Relaxed structures: Ta2W3CN4

A uniaxial stress strained Ta2W3CN4 along [001]. Positive strain is tensile. Indices refer to the conventional cell of the ordered crystal (Amm2). The atoms and the rest of the lattice relaxed, so that the only stress is the imposed one.

Ta2W3CN4 (Amm2), -0.5% uniaxial strain along [001], relaxed in PBEsol:
{"group": "Amm2", "cell": {"a": 2.855, "b": 2.896, "c": 24.927}, "sites": [["C", "2a", 0, 0, 0.1354], ["N", "2a", 0, 0, 0.3328], ["N", "2a", 0, 0, 0.5321], ["N", "2a", 0, 0, 0.7351], ["N", "2a", 0, 0, 0.9314], ["Ta", "2b", 0.5, 0, 0.0672], ["Ta", "2b", 0.5, 0, 0.465], ["W", "2b", 0.5, 0, 0.267], ["W", "2b", 0.5, 0, 0.6685], ["W", "2b", 0.5, 0, 0.8655]]}

Ta2W3CN4 (Amm2), +0.5% uniaxial strain along [001], relaxed in PBEsol:
{"group": "Amm2", "cell": {"a": 2.849, "b": 2.89, "c": 25.177}, "sites": [["C", "2a", 0, 0, 0.1353], ["N", "2a", 0, 0, 0.3327], ["N", "2a", 0, 0, 0.5321], ["N", "2a", 0, 0, 0.735], ["N", "2a", 0, 0, 0.9314], ["Ta", "2b", 0.5, 0, 0.0672], ["Ta", "2b", 0.5, 0, 0.4651], ["W", "2b", 0.5, 0, 0.267], ["W", "2b", 0.5, 0, 0.6685], ["W", "2b", 0.5, 0, 0.8656]]}

Ta2W3CN4 (Amm2), +1% uniaxial strain along [001], relaxed in PBEsol:
{"group": "Amm2", "cell": {"a": 2.846, "b": 2.887, "c": 25.303}, "sites": [["C", "2a", 0, 0, 0.1353], ["N", "2a", 0, 0, 0.3327], ["N", "2a", 0, 0, 0.5321], ["N", "2a", 0, 0, 0.7349], ["N", "2a", 0, 0, 0.9314], ["Ta", "2b", 0.5, 0, 0.0673], ["Ta", "2b", 0.5, 0, 0.4652], ["W", "2b", 0.5, 0, 0.267], ["W", "2b", 0.5, 0, 0.6685], ["W", "2b", 0.5, 0, 0.8657]]}

Ta2W3CN4 (Amm2), +1% uniaxial strain along [001], other dimensions held, relaxed in PBEsol:
{"group": "Amm2", "cell": {"a": 2.852, "b": 2.893, "c": 25.303}, "sites": [["C", "2a", 0, 0, 0.1353], ["N", "2a", 0, 0, 0.3327], ["N", "2a", 0, 0, 0.5321], ["N", "2a", 0, 0, 0.735], ["N", "2a", 0, 0, 0.9314], ["Ta", "2b", 0.5, 0, 0.0673], ["Ta", "2b", 0.5, 0, 0.4652], ["W", "2b", 0.5, 0, 0.267], ["W", "2b", 0.5, 0, 0.6685], ["W", "2b", 0.5, 0, 0.8657]]}
